Computed properties of Ni2SnBi (P3m1)

This crystal was built from Cu2SnBi (P-3m1; itself made from SnCu by substitution) by rearranging the Sn and Bi atoms into a pattern of space group P3m1, then replacing Cu by Ni.

How was it computed?
VASP relaxed the cell in r2SCAN, with PBE PAW potentials (Ni, Sn_d, Bi_d), a 500 eV cutoff, Gaussian smearing of 0.1 eV. A copy was also relaxed with PBEsol (VASP) and the machine-learned potential SevenNet-l3i5.

Computing times, on virtual CPUs of a shared Intel Xeon server
Method | k-points | One run
r2SCAN (VASP) | 8×8×2 | 5.3 min on 16 CPUs
PBEsol (VASP) | 8×8×2 | 4.7 min on 6 CPUs
MGGAC (VASP) | 8×8×2 | 7.6 min on 8 CPUs
SevenNet-l3i5 | n/a | under 1 s on 1 CPU
One run is the wall time to compute the 16-atom cell from scratch, at fixed geometry with those k-points, plus any analysis of its bands, orbitals and charges, which differs between methods.

The properties listed below are for a state with no moment on Ni. The density of states is a broadened average over interpolated bands, and can be 20% or more from the value at the Fermi level itself.

Where are the atoms?
The crystal is trigonal (P3m1). Its primitive cell in extended XYZ format, in Å:
16
Lattice="4.0219 0 0 -2.0109 3.483 0 0 0 20.6434" pbc="T T T"
Ni 0 0 0.128
Ni 0 0 10.247
Ni 0 0 2.629
Ni 0 0 12.739
Ni 0 0 5.26
Ni 0 0 15.388
Ni 0 0 7.753
Ni 0 0 18.108
Sn 0 2.322 1.381
Sn 0 2.322 11.445
Sn 2.011 1.161 9.004
Sn 0 2.322 6.552
Bi 2.011 1.161 19.453
Bi 2.011 1.161 3.955
Bi 2.011 1.161 14.037
Bi 0 2.322 16.747

What does the calculation predict?
Property | r2SCAN | PBEsol | SevenNet-l3i5
Formation energy (eV/atom) | −0.099 | −0.181 | −0.122
Volume per atom (Å³) | 18.07 | 17.74 | 18.60
Bulk modulus (GPa) | n/a | n/a | 100
Density of states within 0.4 eV of E_F (states/eV per atom) | 0.52 | 0.54 | n/a

It has no band gap in r2SCAN, and the states at the Fermi level are mainly Ni d.

What is known of its stability?
At 0 K, SevenNet-l3i5 finds no imaginary vibration in a supercell of 64 atoms.